Relaxed structures: Cd5S2Se2Te

One point defect at a time was put into Cd5S2Se2Te: Se vacancy; Cd vacancy (next to 4 S). The perfect cell has 30 atoms. Its lattice was held, and the atoms relaxed.

A neutral Se vacancy in Cd5S2Se2Te (I-4m2), 30-atom cell, relaxed in PBEsol:
29
Lattice="0 4.302 -4.302 0 -8.604 -4.302 -15.0156 2.151 -2.151" pbc="T T T"
Se -10.651 -2.201 -8.78
Cd -5.862 -4.194 -8.681
Cd -12.153 -0.057 -8.627
S -13.428 -4.379 -6.563
Te -7.576 -4.275 -6.487
S -1.321 -4.32 -6.495
Cd -14.92 -2.279 -6.536
Cd -2.713 -2.154 -6.461
Cd -9.208 -2.026 -6.507
S -13.613 -0.04 -6.481
S -1.272 -0.019 -6.482
Te -7.696 0.294 -6.405
Cd -15.004 2.138 -6.404
S -13.49 4.223 -6.338
Cd -9.577 2.425 -5.78
Se -4.281 -6.371 -4.299
Cd -5.888 -4.235 -4.261
Se -4.269 -2.121 -4.309
Cd -12.523 -0.492 -4.296
Cd -5.885 -0.019 -4.304
Se -4.333 2.182 -4.327
Cd -11.737 3.949 -4.29
Se -10.609 -2.193 -4.133
Cd -9.55 2.34 -2.711
Te -7.724 0.167 -2.196
Cd -2.77 2.155 -2.185
Cd -2.732 -2.185 -2.139
S -1.346 -0.012 -2.108
Cd -14.87 2.114 -2.149

A neutral Cd vacancy (next to 4 S) in Cd5S2Se2Te (I-4m2), 30-atom cell, relaxed in PBEsol:
{"group": "F222", "cell": {"a": 6.084, "b": 18.252, "c": 30.031}, "sites": [["Cd", "8h", 0.25, 0.25, 0.1659], ["Cd", "8h", 0.25, 0.25, 0.5604], ["Cd", "8i", 0.25, 0.0844, 0.25], ["Cd", "16k", 0.2436, 0.0859, 0.8374], ["Cd", "16k", 0.2487, 0.0838, 0.4398], ["S", "8g", 0, 0, 0.296], ["S", "16k", 0.0008, 0.1664, 0.7932], ["Se", "8g", 0, 0, 0.1093], ["Se", "16k", 0.0017, 0.1674, 0.39], ["Te", "4b", 0, 0, 0.5], ["Te", "8f", 0, 0.1667, 0]]}
